Relaxed structures: CsLaSi4

The amount of K in CsLaSi4 was varied, by putting it in place of one Cs atom in cells of 48 and 24 atoms. In each cell the atoms and the lattice relaxed.

K substituting for Cs in CsLaSi4 (C2221), 12.5% K, relaxed in PBEsol (VASP):
{"group": "C2", "cell": {"a": 12.866, "b": 19.14, "c": 11.254, "beta": 124.83}, "sites": [["Cs", "2a", 0, 0.429, 0], ["Cs", "2a", 0, 0.9319, 0], ["Cs", "2b", 0, 0.0705, 0.5], ["Cs", "4c", 0.2445, 0.1814, 0.4977], ["Cs", "4c", 0.2483, 0.319, 0.0008], ["K", "2b", 0, 0.5673, 0.5], ["La", "4c", 0.0514, 0.6267, 0.8584], ["La", "4c", 0.0619, 0.1225, 0.868], ["La", "4c", 0.1947, 0.8734, 0.6366], ["La", "4c", 0.1951, 0.3783, 0.6399], ["Si", "4c", 0.004, 0.4365, 0.3097], ["Si", "4c", 0.0068, 0.9329, 0.3119], ["Si", "4c", 0.0472, 0.733, 0.6271], ["Si", "4c", 0.0529, 0.317, 0.3109], ["Si", "4c", 0.0544, 0.2398, 0.629], ["Si", "4c", 0.0545, 0.8138, 0.3097], ["Si", "4c", 0.0745, 0.2599, 0.1292], ["Si", "4c", 0.0808, 0.7646, 0.128], ["Si", "4c", 0.1689, 0.5155, 0.3735], ["Si", "4c", 0.1694, 0.0144, 0.3712], ["Si", "4c", 0.196, 0.5642, 0.1911], ["Si", "4c", 0.1988, 0.9848, 0.8676], ["Si", "4c", 0.1988, 0.4895, 0.875], ["Si", "4c", 0.2009, 0.0652, 0.1964], ["Si", "4c", 0.2441, 0.6835, 0.1895], ["Si", "4c", 0.2462, 0.1849, 0.1935]]}

K substituting for Cs in CsLaSi4 (C2221), 25% K, relaxed in PBEsol (VASP):
{"group": "C2", "cell": {"a": 15.828, "b": 9.512, "c": 9.203, "beta": 125.53}, "sites": [["Cs", "2a", 0, 0.5192, 0], ["Cs", "4c", 0.2391, 0.7368, 0.2349], ["K", "2b", 0, 0.0056, 0.5], ["La", "4c", 0.1201, 0.6106, 0.759], ["La", "4c", 0.1339, 0.1459, 0.261], ["Si", "4c", 0.0011, 0.8685, 0.8706], ["Si", "4c", 0.022, 0.3321, 0.3964], ["Si", "4c", 0.0989, 0.244, 0.9007], ["Si", "4c", 0.0993, 0.7392, 0.4146], ["Si", "4c", 0.1476, 0.0028, 0.9456], ["Si", "4c", 0.1509, 0.5008, 0.4647], ["Si", "4c", 0.2237, 0.9166, 0.5873], ["Si", "4c", 0.239, 0.3903, 0.1189]]}
